Fe2As2O7 (C2/m)

This crystal was derived from Fe2P2O7 (P-1) by replacing P by As.

How was it computed?
The geometry is from PBEsol (VASP, 520 eV cutoff) under symmetry constraints. Single-point runs followed with r2SCAN (VASP). Values from the machine-learned potential SevenNet-0 follow a separate relaxation.

Computing times, on virtual CPUs of a shared Intel Xeon server
Method | k-points | One run
PBEsol (VASP) | 7×7×7 | not given
r2SCAN (VASP) | 7×7×7 | not given
v2-sregTM (VASP) | 7×7×7 | not given
HSE06 (VASP) | 4×4×4 | not given
SevenNet-0 | n/a | under 1 s on 1 CPU
PBEsol+DMFT (w2dynamics) | 8×8×8 | 16 min on 8 CPUs
One run is the wall time to compute the 11-atom cell from scratch, at fixed geometry with those k-points, plus any analysis of its bands, orbitals and charges, which differs between methods. DMFT's k-points and times are for primitive cells, which can have fewer atoms, and one run covers its bands and all the iterations of its loop.

PBEsol often misses the gap of magnetic compounds like this one. The density of states is a broadened average over interpolated bands, and can be 20% or more from the value at the Fermi level itself. Bulk Fe2As2O7 was computed with parallel spins. At its relaxed geometry under PBEsol, one antiparallel start ends about 65 meV per magnetic atom higher, and no other order was tried.

Where are the atoms?
The crystal is monoclinic (C2/m). Its primitive cell in extended XYZ format, in Å:
11
Lattice="5.0519 0.1726 0.1929 -0.7215 5.2255 -0.1393 -0.6851 -1.5732 4.9901" pbc="T T T"
O 0 0 0
O 0.527 1.572 2.08
O 3.118 2.252 2.963
O 0.425 4.018 2.894
O 3.221 -0.193 2.149
O 0.437 1.683 4.656
O 3.208 2.142 0.388
As -0.508 2.754 3.654
As 4.153 1.071 1.39
Fe 1.829 0.658 3.468
Fe 1.816 3.167 1.575

What is known of its stability?
At 0 K, SevenNet-0 finds it unstable, with imaginary vibration at the zone centre (down to 64i cm⁻¹).

What does the calculation predict?
Property | Method and value
Formation energy (eV/atom) | PBEsol gives −1.146
Spin moment per atom (μB) | PBEsol gives 0.73, r2SCAN gives 0.73
Volume per atom (Å³) | PBEsol gives 12.02, SevenNet-0 gives 12.76
Bulk modulus (GPa) | SevenNet-0 gives 94
Density of states within 0.4 eV of E_F (states/eV per atom) | PBEsol gives 0.49, r2SCAN gives 0.24

It has no band gap in PBEsol, and the states at the Fermi level are mainly Fe d. Dynamical mean-field theory (PBEsol+DMFT in w2dynamics; U = 7.2 eV and J = 0.82 eV on Fe d; a static U of 2 eV on As p and 8 eV on O p) describes the paramagnet at 600 K. Such results depend on U and J, and a gap is typically 0.6 eV off. The paramagnet is an insulator, whose states are 91% Fe d just below the gap and 13% just above. It has a gap of about 1.0 eV and unscreened d moments of up to 3.8 μB.